Crystal record: SnGeBi2Sb2Te8 (P2)

This crystal was derived from GeBiSbTe4 (P2; itself made from GeSb2Te4 by substitution) by replacing 50% of the Ge by Sn in an ordered pattern.

How was it computed?
Our DFT code relaxed the cell in PBE, with our DFT code's soft PAW datasets, plane waves to 420 eV, Gaussian smearing of 0.02 eV. That geometry also served for the hybrid PBE0 (our DFT code) and the hybrid B3LYP (VASP). A copy was also relaxed with the machine-learned potential PET-OMat-S.

Computing times, on virtual CPUs of a shared Intel Xeon (Granite Rapids) server
Method | k-points | One run
PBE (our DFT code) | 4×3×4 | 4.6 min on 2 CPUs
r2SCAN (our DFT code) | 4×3×4 | 1.8 min on 4 CPUs
PBE0 (our DFT code) | 2×2×2 | 3.6 min on 8 CPUs
B3LYP (VASP) | 2×2×2 | not given
PET-OMat-S | n/a | under 1 s on 1 CPU
One run is the wall time to compute the 14-atom cell from scratch, at fixed geometry with those k-points, plus any analysis of its bands, orbitals and charges, which differs between methods.

A machine-learned potential finds that this structure, once disturbed, distorts and gains at least 11 meV per atom. Spin-orbit coupling is left out of the properties listed below, though the crystal holds Bi and Te.

Where are the atoms?
The crystal is monoclinic, P2 (No. 3), with a = 7.506 Å, b = 9.202 Å, c = 7.523 Å, β = 109.4°. Its sites are Sn 1a (0, 0.979, 0); Ge 1d (1/2, 0.479, 1/2); Sb 1a (0, 0.471, 0), 1b (0, 0.227, 1/2); Te 2e (0.237, 0.748, 0.256), 2e (0.729, 0.041, 0.230), 2e (0.262, 0.267, 0.255), 2e (0.231, 0.522, 0.726); Bi 1d (1/2, 0.968, 1/2), 1c (1/2, 0.718, 0). Sn has 6 Te at 3.02 to 3.47 Å; Ge has 6 Te at 2.86 to 3.32 Å; Bi has 6 Te at 2.97 to 3.58 Å.

What does the calculation predict?
Method | Band gap (eV) | Formation energy (eV/atom) | Volume per atom (Å³)
PBE | 0.08 | −0.088 | 35.00
PBE0 | 0.90 | n/a | n/a
PET-OMat-S | n/a | −0.094 | 35.21
B3LYP | 0.86 | n/a | n/a

What is known of its stability?
At 0 K, PET-OMat-S finds it unstable, with imaginary vibration at the zone centre (down to 80i cm⁻¹).